Relaxed structures: Ni3TeP3Cl3

Sheets with different numbers of (0001) layers were taken from layered Ni3TeP3Cl3, stacked as in the bulk. Indices refer to the conventional cell of the ordered crystal (R3). Each sheet stands free in vacuum, and its atoms and in-plane lattice relaxed.

A sheet of Ni3TeP3Cl3 (R3), 1 layer, unstable to distortion according to a learned potential, relaxed in PBE+D3(BJ) (VASP):
10
Lattice="5.7725 0 0 -2.8862 4.9991 0 0 0 17.4909" pbc="T T F"
Cl 3.896 0.018 6.529
Cl 0.954 1.616 6.529
Cl 3.809 3.364 6.529
Ni 0 3.333 7.707
Ni 0 0 7.959
P -0.884 1.751 9.021
P 1.812 3.358 9.021
P -0.928 4.89 9.021
Ni 2.886 1.666 9.684
Te 0 3.333 11.02

A sheet of Ni3TeP3Cl3 (R3), 2 layers, relaxed in PBE+D3(BJ) (VASP):
20
Lattice="5.8081 0 0 -2.9041 5.03 0 0 0 24.322" pbc="T T F"
Cl 0.943 1.64 6.66
Cl -1.955 3.393 6.66
Cl 1.012 5.026 6.66
Ni 0 3.353 7.851
Ni 0 0 8.056
P -0.901 1.732 9.151
P 1.855 3.384 9.151
P -0.954 4.945 9.151
Ni 2.904 1.677 9.849
Te 0 3.353 11.032
Cl 3.871 0.106 13.166
Cl 1.06 1.624 13.166
Cl 3.781 3.3 13.166
Ni 0 0 14.437
Ni 2.904 1.677 14.758
P 1.79 0.041 15.797
P 4.878 1.53 15.797
P 2.044 3.459 15.797
Ni 0 3.353 16.289
Te 0 0 17.759
